Relaxed structures from a DFT study of Re on La's site in La2O3 (P-3m1)

They can include metastable forms and reference structures, such as a clean host or a free molecule. Learned potentials proposed many of the starting structures, and made any amorphous part.

A periodic cell (La47O72Re, charge +2, atomic moments summing to 1.9 μB), relaxed in r2SCAN:
120
Lattice="-11.8058 -6.8161 0 0 -13.6322 0 -7.8705 0 12.2532" pbc="T T T"
O -11.837 -19.874 0.138
O -10.231 -17.274 0.125
O -3.768 -13.54 0.136
O -1.481 -10.562 0.138
O -11.799 -13.85 0.154
O -8.051 -6.712 0.15
Re -11.791 -18.177 1.257
La -9.889 -14.828 1.512
La -5.878 -14.765 1.489
La -11.802 -11.383 1.487
La -7.864 -11.365 1.524
La -3.829 -11.411 1.537
La -1.898 -8 1.505
La -9.833 -7.875 1.518
La -5.907 -7.944 1.486
La -7.94 -4.571 1.502
La -3.929 -4.546 1.481
La -1.953 -1.037 1.522
O -7.891 -15.922 2.045
O -3.892 -9.12 2.022
O -11.795 -9.047 2.017
O -9.828 -12.546 2.145
O -5.856 -12.473 2.147
O -7.91 -9.07 2.145
O -5.939 -5.661 2.119
O -1.961 -5.741 2.118
O -3.888 -2.249 2.119
O -11.8 -16.48 2.247
O -10.327 -5.402 2.248
O -1.548 -12.265 2.273
O -13.7 -14.803 3.847
O -9.907 -14.812 3.876
O -5.899 -14.775 3.894
O -11.803 -11.364 3.888
O -3.882 -11.401 3.901
O -5.895 -7.956 3.888
O -13.774 -7.904 3.872
O -9.824 -7.882 3.872
O -7.936 -4.596 3.852
O -3.93 -4.552 3.906
O -7.869 -11.366 3.995
La -7.873 -15.927 4.589
La -13.772 -12.515 4.578
La -9.866 -12.53 4.588
La -5.866 -12.52 4.595
La -11.805 -9.082 4.588
La -7.869 -9.057 4.591
La -3.912 -9.087 4.59
La -5.912 -5.673 4.57
La -3.921 -2.275 4.578
La -13.755 -19.328 4.687
La -11.818 -15.907 4.716
La -9.829 -5.683 4.718
O -11.798 -18.179 5.035
O -11.839 -13.661 6.057
O -7.876 -13.738 6.103
O -15.691 -13.642 6.068
O -13.78 -10.203 6.079
O -9.912 -10.172 6.105
O -5.82 -10.173 6.106
O -7.869 -6.785 6.061
O -5.93 -3.453 6.066
O -3.91 -0.04 6.062
O -14.024 -16.831 6.187
O -11.819 -7.15 6.18
O -9.532 -3.284 6.194
La -7.867 -11.362 7.549
La -15.744 -18.087 7.638
La -9.743 -14.816 7.649
La -13.752 -14.749 7.644
La -15.732 -11.368 7.621
La -11.801 -11.35 7.641
La -13.801 -7.951 7.628
La -5.886 -7.967 7.639
La -7.851 -4.579 7.638
La -11.797 -4.548 7.597
La -5.91 -1.142 7.644
La -9.91 -8.02 7.654
O -9.847 -12.511 8.221
O -5.886 -12.502 8.218
O -7.864 -9.079 8.228
O -13.774 -5.636 8.246
O -11.753 -15.925 8.26
O -13.752 -12.455 8.317
O -15.784 -9.105 8.31
O -9.87 -5.721 8.26
O -5.862 -5.719 8.307
O -15.716 -15.827 8.393
O -11.892 -9.113 8.395
O -7.799 -2.343 8.396
O -7.866 -11.366 9.892
O -15.774 -18.11 10.133
O -13.672 -14.728 10.138
O -15.735 -11.367 10.077
O -13.867 -7.888 10.126
O -7.869 -4.668 10.134
O -11.803 -4.551 10.086
O -17.698 -14.832 10.156
O -9.745 -14.778 10.153
O -11.752 -11.323 10.164
O -9.873 -8.043 10.165
O -17.77 -7.922 10.175
La -17.747 -19.268 10.695
La -11.727 -15.935 10.746
La -9.787 -12.484 10.686
La -7.86 -9.156 10.699
La -9.893 -5.737 10.74
La -13.784 -5.605 10.733
La -15.624 -15.822 10.755
La -17.643 -12.55 10.751
La -13.753 -12.433 10.76
La -15.806 -9.117 10.754
La -11.95 -9.029 10.756
La -7.848 -2.437 10.754
O -13.747 -17.033 12.215
O -15.723 -13.619 12.228
O -17.692 -10.256 12.224
O -13.819 -10.207 12.205
O -11.828 -6.804 12.219
O -9.834 -3.474 12.201

A periodic cell (La23O36Re, charge +2, atomic moments summing to 1.9 μB), relaxed in r2SCAN:
60
Lattice="7.8705 0 -6.1266 -3.9353 6.8161 -6.1266 3.9353 6.8161 6.1266" pbc="T T T"
O 5.939 5.692 -8.441
O 1.892 5.753 -8.307
La 3.864 4.608 -7.732
La 5.885 7.807 -7.511
La 1.869 7.98 -7.452
O 3.931 8.989 -7.251
O 2.135 3.377 -6.142
O 4.148 6.402 -6.077
O 7.808 6.546 -6.131
O -0.159 6.949 -6.122
O 7.742 0.404 -6.003
O 6.561 3.13 -6.023
O 6.082 10.434 -6.035
Re 7.734 2.156 -4.791
La 3.91 2.197 -4.666
La 2.082 5.585 -4.665
La -1.964 5.702 -4.683
La 3.97 9.077 -4.655
La 5.998 5.585 -4.57
La -0.087 9.06 -4.628
La 7.907 9.144 -4.632
La 5.884 12.516 -4.642
O 0.004 4.553 -4.15
O 2.004 7.928 -4.081
O 4.047 4.432 -3.967
O 5.939 7.929 -4.008
O -2.45 8.254 -4.036
O 3.886 11.341 -4.004
O 7.875 11.439 -3.996
O 7.92 3.956 -3.857
O 6.365 1.373 -3.836
O -0.008 2.252 -2.407
O 3.973 2.158 -2.296
O 2.005 5.653 -2.289
O 9.799 5.627 -2.23
O 6.051 5.666 -2.16
O -0.056 8.933 -2.18
O 7.951 9.126 -2.19
O 1.881 12.501 -2.153
O 3.955 9.079 -2.115
La 1.933 1.191 -1.578
La 0.067 4.49 -1.643
La 2.001 7.869 -1.589
La 9.895 7.899 -1.631
La 5.965 7.952 -1.559
La 3.851 11.373 -1.56
La 3.972 4.5 -1.539
La 7.938 4.452 -1.454
La -0.036 11.223 -1.546
O 1.965 3.39 -0.169
O 3.92 6.686 -0.061
O 5.558 3.429 0.049
O 1.89 10.271 -0.037
O 8.096 6.908 0.066
La 3.917 9.051 1.375
La 1.907 5.545 1.471
La 5.789 5.625 1.495
O 1.947 7.861 2.013
O 5.911 7.925 2.045
O 3.865 4.476 2.205

A periodic cell (La23O36Re, charge -4, atomic moments summing to 1.9 μB), relaxed in r2SCAN:
60
Lattice="7.8705 0 -6.1266 -3.9353 6.8161 -6.1266 3.9353 6.8161 6.1266" pbc="T T T"
O 4.368 7.563 -9.656
O 2.007 5.614 -8.445
O 6.043 5.802 -8.311
La 1.982 7.886 -7.861
La 5.826 8.1 -7.791
La 4.016 4.591 -7.729
O 3.816 9.205 -7.279
O 5.66 3.558 -6.323
O 0.206 6.706 -6.275
O 3.886 6.547 -6.142
O 6.225 10.249 -6.117
La 3.982 9.136 -4.815
La 1.946 5.708 -4.695
La 5.843 5.662 -4.696
La 7.907 9.061 -4.691
La 0.116 9.238 -4.702
La 6.086 12.537 -4.704
La 3.869 2.333 -4.648
La -2.006 5.863 -4.626
O 4.009 11.39 -4.156
O 2.052 7.988 -4.089
O 5.878 7.972 -4.092
O 5.537 1.02 -4.026
O -0.049 4.575 -3.983
O 8.028 11.333 -4.004
O 3.885 4.539 -3.934
O 7.753 4.664 -3.897
O 5.794 5.763 -2.263
O 0.056 9.027 -2.29
O 3.945 9.144 -2.298
O -0.015 2.312 -2.158
O 1.912 5.707 -2.217
O 7.864 9.079 -2.249
O 2.057 12.524 -2.215
O 3.908 2.312 -2.079
O 9.767 5.719 -2.127
La 7.767 4.671 -1.567
La 2.011 7.971 -1.585
La 5.883 8.005 -1.594
La 0.009 11.357 -1.564
La 3.978 11.376 -1.604
La -0.011 4.562 -1.473
La 3.899 4.612 -1.512
La 9.844 8.007 -1.453
La 1.926 1.135 -1.429
O 7.707 6.882 -0.182
O -0.021 13.323 -0.239
O 3.94 6.953 -0.116
O 2.015 10.104 -0.101
O 5.839 10.256 -0.061
O 1.974 3.571 0.034
O 5.655 3.793 0.042
O 0.117 6.828 0.03
Re 1.227 2.139 1.465
La 5.936 5.768 1.476
La 3.891 9.139 1.496
La 1.872 5.639 1.591
O 5.859 8.045 2.147
O 3.96 4.708 2.183
O 2.01 7.954 2.233

A periodic cell (La47O72Re, charge -4, atomic moments summing to 1.9 μB), relaxed in r2SCAN:
120
Lattice="-11.8058 -6.8161 0 0 -13.6322 0 -7.8705 0 12.2532" pbc="T T T"
O -0.058 -6.806 0.002
O -9.82 -16.976 0.087
Re -10.588 -18.352 1.548
La -5.806 -14.734 1.498
La -11.782 -11.399 1.497
La -7.887 -11.338 1.487
La -3.952 -11.277 1.47
La -1.972 -7.964 1.521
La -5.941 -7.925 1.494
La -9.915 -7.795 1.548
La -7.777 -4.496 1.517
La -3.893 -4.518 1.494
La -1.826 -1.081 1.515
La -9.848 -14.867 1.569
O -2.323 -12.611 2.149
O -5.906 -12.464 2.142
O -7.909 -9.079 2.145
O -7.756 -15.833 2.154
O -9.81 -12.525 2.159
O -11.721 -9.155 2.182
O -3.968 -9.038 2.181
O -5.828 -5.679 2.187
O -1.959 -5.671 2.187
O -3.86 -2.258 2.156
O -11.853 -15.747 2.256
O -11.412 -6.078 2.682
O -7.841 -11.355 3.939
O -5.941 -7.929 3.948
O -13.811 -14.734 3.998
O -9.77 -14.746 3.978
O -5.827 -14.74 3.954
O -11.771 -11.381 3.956
O -3.952 -11.304 3.969
O -13.711 -7.997 3.967
O -9.736 -7.897 3.988
O -7.805 -4.579 3.963
O -3.906 -4.524 3.961
La -13.732 -19.327 4.421
La -9.917 -5.573 4.526
La -7.816 -15.917 4.607
La -11.786 -15.801 4.582
La -13.747 -12.47 4.625
La -9.799 -12.484 4.611
La -5.863 -12.486 4.605
La -11.727 -9.071 4.61
La -7.857 -9.081 4.61
La -3.963 -9.059 4.644
La -5.866 -5.683 4.629
La -3.882 -2.257 4.607
O -11.898 -18.049 5.051
O -11.766 -13.611 6.068
O -7.826 -13.619 6.117
O -13.748 -10.245 6.114
O -9.808 -10.232 6.092
O -15.702 -6.823 6.077
O -3.959 -6.797 6.134
O -5.867 -3.419 6.114
O -5.926 -10.195 6.154
O -11.789 -7.068 6.196
O -7.789 -6.854 6.224
O -9.533 -3.27 6.176
O -14.13 -16.83 6.286
La -11.831 -4.542 7.509
La -13.838 -14.805 7.617
La -9.789 -14.797 7.606
La -15.734 -11.361 7.635
La -11.786 -11.389 7.644
La -13.732 -7.944 7.58
La -9.839 -7.94 7.606
La -7.863 -4.54 7.598
La -5.864 -1.11 7.646
La -15.749 -18.127 7.65
La -7.853 -11.372 7.67
La -5.975 -7.955 7.699
O -11.809 -15.916 8.183
O -13.773 -5.653 8.248
O -9.873 -5.65 8.211
O -13.767 -12.501 8.269
O -9.814 -12.506 8.296
O -5.902 -12.492 8.274
O -15.72 -9.091 8.262
O -11.785 -9.143 8.29
O -5.87 -5.687 8.318
O -7.795 -2.253 8.308
O -15.826 -15.871 8.407
O -7.901 -9.133 8.354
O -13.783 -14.802 10.039
O -9.866 -14.802 9.997
O -13.775 -7.926 10.009
O -9.838 -7.912 10.03
O -7.877 -4.609 10.023
O -15.727 -11.357 10.056
O -11.801 -11.408 10.061
O -7.88 -11.392 10.116
O -17.649 -7.94 10.086
O -11.814 -4.534 10.06
O -15.757 -18.172 10.152
O -17.784 -14.792 10.168
La -11.802 -15.906 10.696
La -13.767 -12.527 10.722
La -15.711 -9.079 10.736
La -11.798 -9.093 10.708
La -13.763 -5.683 10.718
La -9.854 -5.667 10.704
La -7.85 -2.301 10.72
La -15.761 -15.878 10.781
La -17.706 -12.502 10.754
La -9.823 -12.542 10.798
La -7.961 -9.141 10.844
La -17.738 -19.332 10.884
O -7.99 -0.355 12.049
O -11.859 -13.678 12.109
O -10.077 -10.041 12.091
O -15.684 -13.615 12.168
O -17.71 -10.327 12.186
O -13.814 -10.194 12.216
O -15.599 -6.885 12.236
O -11.828 -6.768 12.208
O -9.803 -3.477 12.219
O -13.7 -3.369 12.251

A periodic cell (La23O36Re, charge -4, atomic moments summing to 1.9 μB), relaxed in r2SCAN:
60
Lattice="7.8705 0 -6.1266 -3.9353 6.8161 -6.1266 3.9353 6.8161 6.1266" pbc="T T T"
Re 4.206 8.257 -10.184
O 1.961 5.597 -8.402
O 6.051 5.691 -8.283
La 3.971 4.497 -7.673
La 5.746 7.956 -7.668
La 1.983 7.794 -7.577
O 3.824 9.097 -7.003
O 7.709 13.322 -6.351
O 5.609 3.461 -6.272
O 0.253 6.563 -6.224
O 3.863 6.431 -6.128
O 6.178 10.351 -6.036
O -1.902 7.912 -4.951
La 5.833 5.612 -4.681
La 7.889 9.009 -4.664
La 3.93 9.165 -4.668
La -0.021 9.258 -4.652
La 6.059 12.494 -4.652
La 4.027 2.233 -4.553
La -1.973 5.591 -4.584
La 1.976 5.643 -4.628
O 7.796 4.707 -4.066
O 5.845 7.923 -4.081
O 1.971 8.003 -4.07
O 3.953 11.383 -3.999
O 6.141 1.304 -3.853
O 0.034 4.461 -3.912
O 3.935 4.47 -3.885
O 7.968 11.229 -3.935
O -0.07 8.988 -2.273
O 5.947 5.707 -2.196
O 9.73 5.671 -2.187
O 1.956 5.751 -2.231
O 7.836 8.974 -2.243
O 3.942 9.069 -2.172
O 3.968 2.184 -2.057
O 0.049 2.26 -2.078
O 2.024 12.524 -2.117
La 7.874 4.425 -1.755
La 1.924 7.965 -1.563
La 3.947 4.561 -1.488
La 5.901 7.951 -1.545
La -0.037 11.343 -1.501
La 3.959 11.358 -1.524
La 0.075 4.513 -1.414
La 9.863 7.956 -1.435
La 1.944 1.125 -1.312
O 2.172 3.746 -0.148
O 0.191 6.859 -0.016
O 4.018 6.868 -0.008
O 1.95 10.162 -0.038
O 5.919 10.182 -0.018
O 7.964 6.98 0.121
O 5.595 3.687 0.157
La 1.93 5.67 1.514
La 5.931 5.721 1.53
La 3.982 9.047 1.543
O 2.044 7.963 2.223
O 5.932 7.993 2.21
O 3.947 4.657 2.263

A periodic cell (La47O72Re, charge -4, atomic moments summing to 1.9 μB), relaxed in r2SCAN:
120
Lattice="-11.8058 -6.8161 0 0 -13.6322 0 -7.8705 0 12.2532" pbc="T T T"
O -5.874 -16.996 0.067
O -3.773 -13.579 0.094
O -9.79 -5.72 1.204
La -9.836 -14.83 1.52
La -5.828 -14.754 1.513
La -11.818 -11.451 1.514
La -7.831 -11.39 1.5
La -3.816 -11.339 1.526
La -9.911 -8.049 1.504
La -2.012 -7.986 1.509
La -5.917 -7.944 1.502
La -7.871 -4.455 1.503
La -3.941 -4.527 1.498
La -1.833 -1.066 1.56
Re -11.553 -18.971 2.075
O -7.791 -15.862 2.192
O -11.846 -15.62 2.189
O -9.805 -12.506 2.168
O -5.843 -12.481 2.156
O -11.814 -9.232 2.201
O -7.861 -9.133 2.155
O -3.969 -9.103 2.207
O -5.908 -5.654 2.164
O -2.005 -5.699 2.181
O -3.879 -2.271 2.173
O -1.753 -12.3 2.298
O -5.855 -14.759 3.944
O -7.837 -11.388 3.947
O -9.769 -7.979 3.936
O -7.944 -4.628 3.901
O -13.818 -14.782 3.999
O -9.79 -14.764 3.984
O -11.801 -11.433 3.986
O -3.903 -11.384 3.961
O -13.794 -7.97 3.998
O -5.936 -7.933 3.956
O -3.947 -4.558 3.958
La -11.781 -15.902 4.485
La -7.846 -15.939 4.623
La -13.786 -12.521 4.622
La -9.805 -12.507 4.613
La -5.865 -12.51 4.618
La -11.783 -9.094 4.613
La -7.862 -9.104 4.61
La -10.04 -5.664 4.587
La -5.95 -5.685 4.603
La -3.929 -2.286 4.618
La -13.772 -19.347 4.694
La -3.97 -9.099 4.662
O -11.917 -18.083 5.27
O -11.781 -13.649 6.131
O -7.815 -13.632 6.125
O -3.955 -13.64 6.115
O -13.782 -10.249 6.117
O -9.794 -10.245 6.103
O -5.905 -10.233 6.137
O -3.953 -6.812 6.145
O -5.933 -3.442 6.055
O -11.795 -7.14 6.178
O -7.772 -6.891 6.207
O -9.529 -3.25 6.211
O -14.181 -16.864 6.293
La -13.803 -14.805 7.632
La -9.815 -14.798 7.602
La -15.738 -11.369 7.62
La -11.777 -11.425 7.631
La -13.728 -8.002 7.604
La -9.823 -7.981 7.631
La -11.822 -4.54 7.62
La -7.885 -4.529 7.596
La -15.759 -18.121 7.705
La -7.844 -11.364 7.675
La -5.945 -7.916 7.671
La -5.885 -1.082 7.683
O -13.776 -5.692 8.244
O -9.867 -5.686 8.247
O -11.817 -15.937 8.256
O -13.785 -12.497 8.273
O -9.787 -12.5 8.296
O -5.914 -12.48 8.33
O -11.765 -9.178 8.292
O -15.752 -9.098 8.263
O -5.884 -5.637 8.292
O -7.799 -2.246 8.325
O -15.797 -15.852 8.408
O -7.863 -9.129 8.354
O -9.89 -14.796 9.998
O -11.793 -11.444 10.042
O -13.745 -7.977 9.98
O -7.896 -4.586 10.024
O -17.769 -14.683 10.077
O -13.694 -14.74 10.109
O -15.722 -11.354 10.064
O -17.661 -7.902 10.145
O -9.817 -7.939 10.065
O -11.815 -4.546 10.138
O -15.738 -18.191 10.168
O -7.847 -11.359 10.156
La -11.773 -15.924 10.743
La -17.723 -12.461 10.738
La -13.767 -12.474 10.736
La -15.704 -9.058 10.739
La -11.781 -9.142 10.718
La -13.78 -5.742 10.738
La -9.836 -5.694 10.73
La -7.88 -2.282 10.724
La -15.753 -15.847 10.773
La -9.792 -12.525 10.804
La -7.851 -9.102 10.846
La -17.735 -19.282 10.943
O -17.506 -16.701 12.109
O -10.116 -10.094 12.144
O -15.469 -6.969 12.145
O -8.063 -0.347 12.059
O -15.666 -13.581 12.231
O -17.732 -10.268 12.243
O -13.758 -10.229 12.207
O -11.849 -6.829 12.247
O -7.895 -6.747 12.207
O -9.825 -3.451 12.223

A periodic cell (La23O36Re, charge +3, atomic moments summing to 0.9 μB), relaxed in r2SCAN:
60
Lattice="7.8705 0 -6.1266 -3.9353 6.8161 -6.1266 3.9353 6.8161 6.1266" pbc="T T T"
O 3.974 9.11 -8.512
O 5.946 5.748 -8.421
O 1.909 5.78 -8.328
La 3.935 4.563 -7.718
La 5.917 7.904 -7.529
La 1.96 7.991 -7.532
O 5.566 3.508 -6.34
O 4.03 6.866 -6.168
O 2.087 10.162 -6.161
O 2.063 3.445 -6.134
O 7.833 6.671 -6.084
O 0.019 6.957 -6.06
O 5.823 10.219 -6.143
O 7.914 0.759 -5.763
O 7.928 3.709 -4.783
La 3.948 2.377 -4.718
La -1.9 5.659 -4.675
La 5.894 5.66 -4.71
La 7.911 9.068 -4.658
La 1.986 5.683 -4.59
La 0.045 9.108 -4.617
La 3.96 9.084 -4.53
La 5.836 12.517 -4.548
Re 7.914 2.019 -4.311
O 7.852 11.441 -4.135
O 6.202 1.306 -3.979
O 0 4.557 -4.023
O 3.966 4.605 -3.971
O 5.92 7.916 -4.003
O -2.185 8.106 -3.954
O 2.013 7.954 -3.913
O 3.922 11.382 -3.888
O 4.08 2.247 -2.316
O 6.165 5.613 -2.335
O 7.876 9.076 -2.297
O 0.011 2.299 -2.226
O 9.821 5.641 -2.222
O 1.967 5.661 -2.155
O -0.014 9.016 -2.116
O 3.989 9.063 -2.079
O 1.905 12.59 -1.986
La 4.037 4.537 -1.558
La 5.981 7.912 -1.59
La 9.845 8.033 -1.577
La 2.063 1.308 -1.509
La -0.016 4.543 -1.523
La 2.001 7.909 -1.508
La 0 11.25 -1.513
La 3.922 11.369 -1.47
La 7.935 4.573 -1.277
O 2.494 3.422 -0.111
O 7.958 6.764 0.024
O 1.968 10.253 -0.01
O 3.978 6.663 0.076
La 2.132 5.65 1.436
La 3.978 9.091 1.469
La 5.894 5.756 1.63
O 2.009 7.907 2.081
O 5.95 8.006 2.145
O 4.011 4.523 2.274

A periodic cell (La47O72Re, charge +3, atomic moments summing to 0.9 μB), relaxed in r2SCAN:
120
Lattice="-11.8058 -6.8161 0 0 -13.6322 0 -7.8705 0 12.2532" pbc="T T T"
O -7.931 -13.669 0.04
O -9.829 -10.206 0.021
O -5.88 -10.249 0.03
O -3.867 -6.867 0.029
O -5.908 -3.42 0.014
O -1.94 -3.387 0.014
O -11.792 -13.82 0.084
O -3.84 -13.536 0.107
O -7.951 -6.74 0.114
O -11.794 -19.714 0.408
O -11.792 -16.75 1.384
La -9.747 -14.794 1.408
La -2.033 -7.986 1.405
La -5.889 -14.743 1.517
La -11.794 -11.372 1.503
La -7.874 -11.374 1.511
La -3.965 -11.302 1.486
La -9.765 -7.97 1.498
La -5.906 -7.943 1.518
La -3.917 -4.551 1.493
La -7.82 -4.489 1.468
La -2.012 -1.146 1.492
Re -11.792 -18.443 1.858
O -9.836 -12.537 2.141
O -11.795 -9.023 2.062
O -1.958 -5.725 2.121
O -3.91 -2.26 2.145
O -7.825 -15.873 2.202
O -5.909 -12.482 2.176
O -1.709 -12.331 2.19
O -7.877 -9.094 2.166
O -3.957 -9.054 2.212
O -5.871 -5.678 2.155
O -10.069 -5.521 2.185
O -11.788 -18.174 3.774
O -13.597 -14.883 3.794
O -9.973 -14.877 3.799
O -3.885 -11.387 3.947
O -11.803 -11.336 3.92
O -13.774 -7.888 3.88
O -9.815 -7.899 3.883
O -7.887 -4.573 3.917
O -3.903 -4.546 3.935
O -5.888 -14.758 3.968
O -7.892 -11.386 3.967
O -5.904 -7.955 3.968
La -13.765 -12.556 4.545
La -7.88 -15.912 4.597
La -9.855 -12.552 4.563
La -5.885 -12.482 4.604
La -11.797 -9.053 4.574
La -7.868 -9.105 4.617
La -3.896 -9.078 4.597
La -5.886 -5.678 4.585
La -3.922 -2.274 4.607
La -13.789 -19.321 4.747
La -9.779 -5.694 4.737
La -11.779 -15.891 4.859
O -15.621 -13.679 6.015
O -11.782 -6.735 6.033
O -13.652 -17.072 6.086
O -11.783 -13.719 6.071
O -7.956 -13.72 6.125
O -13.79 -10.162 6.109
O -9.868 -10.18 6.091
O -5.882 -10.228 6.096
O -15.677 -6.802 6.114
O -7.915 -6.78 6.098
O -9.869 -3.451 6.078
O -5.925 -3.41 6.108
La -15.74 -18.187 7.623
La -15.731 -11.334 7.6
La -11.817 -11.316 7.582
La -7.876 -11.349 7.621
La -9.824 -7.972 7.647
La -5.879 -7.987 7.606
La -7.827 -4.581 7.638
La -13.741 -14.732 7.68
La -9.773 -14.707 7.736
La -13.819 -7.957 7.661
La -11.775 -4.54 7.709
La -5.941 -1.124 7.664
O -15.692 -15.899 8.242
O -11.734 -15.877 8.332
O -13.788 -12.476 8.256
O -9.853 -12.452 8.295
O -5.909 -12.495 8.268
O -15.81 -9.072 8.322
O -7.85 -9.088 8.26
O -11.829 -9.05 8.254
O -13.735 -5.68 8.277
O -9.817 -5.684 8.304
O -5.857 -5.705 8.251
O -7.864 -2.326 8.354
O -15.694 -18.206 10.001
O -17.701 -14.78 10.041
O -11.855 -11.356 9.988
O -13.685 -14.716 10.116
O -15.74 -11.348 10.082
O -7.862 -11.324 10.067
O -9.804 -7.962 10.069
O -13.861 -7.919 10.113
O -7.836 -4.621 10.115
O -11.78 -4.536 10.136
O -9.733 -14.683 10.243
O -17.792 -7.888 10.223
La -15.688 -15.917 10.708
La -17.65 -12.544 10.712
La -13.762 -12.448 10.719
La -11.841 -9.083 10.712
La -7.847 -9.085 10.745
La -13.769 -5.661 10.734
La -9.838 -5.724 10.741
La -7.857 -2.403 10.748
La -17.672 -19.189 10.767
La -11.748 -15.878 10.768
La -9.88 -12.337 10.778
La -15.791 -9.078 10.753
O -17.295 -16.988 12.124
O -10.235 -10.17 12.129

A periodic cell (La23O36Re, charge +3, atomic moments summing to 0.9 μB), relaxed in r2SCAN:
60
Lattice="7.8705 0 -6.1266 -3.9353 6.8161 -6.1266 3.9353 6.8161 6.1266" pbc="T T T"
O 3.907 9.261 -8.519
O 1.903 5.842 -8.297
O 5.874 5.682 -8.222
La 3.811 4.662 -7.638
La 5.782 7.988 -7.608
La 1.991 8.092 -7.577
O 3.912 7.043 -6.212
O 5.824 10.18 -6.229
O 2.047 3.49 -6.09
O -0.169 6.9 -6.058
O 7.879 6.759 -5.985
O 6.546 3.224 -5.725
La 3.952 2.303 -4.598
La -2.071 5.669 -4.642
La 1.947 5.663 -4.577
La 6.009 5.798 -4.597
La -0.094 8.991 -4.596
La 7.935 9.118 -4.56
La 5.945 12.602 -4.615
La 3.937 9.117 -4.545
Re 7.862 2.588 -4.392
O 6.36 1.356 -4.105
O -2.52 8.085 -4.078
O -0.039 4.588 -3.983
O 4.044 4.608 -4.032
O 3.981 11.397 -3.975
O 7.896 4.415 -3.867
O 1.934 7.944 -3.935
O 5.941 8.02 -3.886
O 7.789 11.38 -3.881
O 9.824 5.688 -2.27
O -0.098 8.923 -2.255
O 1.957 12.481 -2.266
O 0.044 2.286 -2.236
O 3.925 2.32 -2.18
O 6.015 5.768 -2.178
O 2.003 5.592 -2.095
O 3.923 9.121 -2.078
O 7.997 9.179 -2.023
La 4.11 4.64 -1.569
La -0.024 11.306 -1.559
La 1.909 1.06 -1.502
La -0.024 4.519 -1.504
La 1.953 7.927 -1.503
La 9.963 7.897 -1.469
La 5.966 8.049 -1.464
La 3.898 11.414 -1.536
La 7.95 4.618 -1.347
O -0.01 13.302 -0.212
O 5.992 3.393 -0.101
O 3.962 6.778 -0.012
O 1.84 10.284 0.031
O 8.034 6.871 0.073
O 1.352 3.134 0.423
La 2.005 5.736 1.477
La 5.903 5.687 1.489
La 3.95 9.116 1.494
O 3.919 4.447 2.02
O 5.958 7.979 2.114
O 2.009 7.959 2.168

A periodic cell (La23O36Re, charge +4), relaxed in HSE06:
60
Lattice="7.8705 0 -6.1266 -3.9353 6.8161 -6.1266 3.9353 6.8161 6.1266" pbc="T T T"
O 5.282 8.277 -10.005
O 5.926 5.703 -8.427
O 1.831 5.822 -8.288
La 3.819 4.685 -7.73
La 5.837 7.821 -7.501
La 1.887 8.073 -7.5
O 3.935 9.088 -7.21
O 2.167 3.414 -6.132
O 4.159 6.471 -6.062
O 7.824 6.463 -6.108
O -0.284 7.033 -6.108
O 6.092 10.589 -6.065
O 7.849 0.707 -5.995
O 6.527 3.069 -5.996
Re 7.871 2.271 -4.877
La 3.933 2.242 -4.681
La -1.938 5.693 -4.685
La 2.11 5.565 -4.64
La 6.002 5.694 -4.596
La -0.035 8.994 -4.599
La 3.938 9.089 -4.639
La 7.899 9.271 -4.639
La 5.843 12.57 -4.597
O 0.015 4.584 -4.14
O 4.106 4.484 -3.982
O 2.001 7.892 -4.024
O 5.942 8.009 -4.024
O 3.866 11.364 -4.024
O 7.838 11.538 -3.981
O 6.496 1.51 -3.878
O 7.9 3.842 -3.878
O -0.001 2.272 -2.446
O 3.945 2.24 -2.3
O 9.808 5.687 -2.301
O 2.031 5.551 -2.212
O 6.095 5.724 -2.161
O -0.057 8.898 -2.164
O 7.952 9.209 -2.212
O 1.824 12.508 -2.213
O 3.937 9.088 -2.079
La 1.941 1.161 -1.673
La -0.005 4.509 -1.673
La 9.871 7.963 -1.674
La 4.113 4.573 -1.604
La 2 7.824 -1.583
La 6 8.041 -1.582
La -0.061 11.189 -1.605
La 3.806 11.396 -1.581
La 8.018 4.554 -1.373
O 3.843 6.642 -0.008
O 8.2 6.952 0.021
O 1.862 10.393 -0.005
O 1.363 3.035 0.131
O 5.494 3.388 0.062
La 1.942 5.697 1.444
La 3.934 9.087 1.36
La 5.731 5.615 1.486
O 1.924 7.943 1.985
O 5.931 7.92 1.985
O 3.799 4.426 2.144

A periodic cell (La23O36Re, charge +3, net moment 1 μB), relaxed in HSE06:
60
Lattice="7.8705 0 -6.1266 -3.9353 6.8161 -6.1266 3.9353 6.8161 6.1266" pbc="T T T"
O 3.978 9.094 -8.511
O 5.942 5.743 -8.422
O 1.907 5.78 -8.323
La 3.933 4.558 -7.712
La 5.914 7.902 -7.541
La 1.962 7.996 -7.538
O 5.546 3.52 -6.34
O 4.035 6.874 -6.172
O 2.099 10.158 -6.168
O 5.818 10.214 -6.155
O 2.058 3.443 -6.132
O 7.827 6.659 -6.078
O 0.019 6.961 -6.058
O 7.913 0.777 -5.744
O 7.934 3.67 -4.78
La 3.941 2.383 -4.711
La -1.906 5.648 -4.665
La 5.884 5.668 -4.707
La 7.911 9.066 -4.652
La 1.98 5.686 -4.585
La 0.045 9.104 -4.624
La 3.957 9.086 -4.535
La 5.838 12.518 -4.53
Re 7.916 2.005 -4.297
O 7.848 11.433 -4.129
O 6.212 1.303 -3.971
O -0.003 4.559 -4.016
O 3.959 4.609 -3.973
O 5.916 7.922 -3.999
O -2.193 8.101 -3.953
O 2.013 7.957 -3.92
O 3.923 11.382 -3.889
O 4.076 2.248 -2.316
O 6.165 5.618 -2.335
O 7.875 9.074 -2.298
O 0.01 2.304 -2.216
O 9.828 5.644 -2.224
O 1.965 5.667 -2.16
O -0.014 9.013 -2.129
O 3.988 9.063 -2.09
O 1.905 12.589 -1.99
La 4.038 4.536 -1.561
La 5.976 7.912 -1.597
La 9.84 8.038 -1.58
La 2.068 1.311 -1.512
La -0.021 4.553 -1.528
La 2.002 7.915 -1.527
La 0.002 11.24 -1.529
La 3.921 11.367 -1.479
La 7.941 4.579 -1.277
O 2.518 3.427 -0.118
O 7.973 6.763 0.026
O 1.969 10.254 -0.012
O 3.978 6.66 0.077
La 2.146 5.661 1.438
La 3.978 9.097 1.488
La 5.9 5.759 1.634
O 2.013 7.914 2.089
O 5.948 8.005 2.15
O 4.018 4.52 2.265
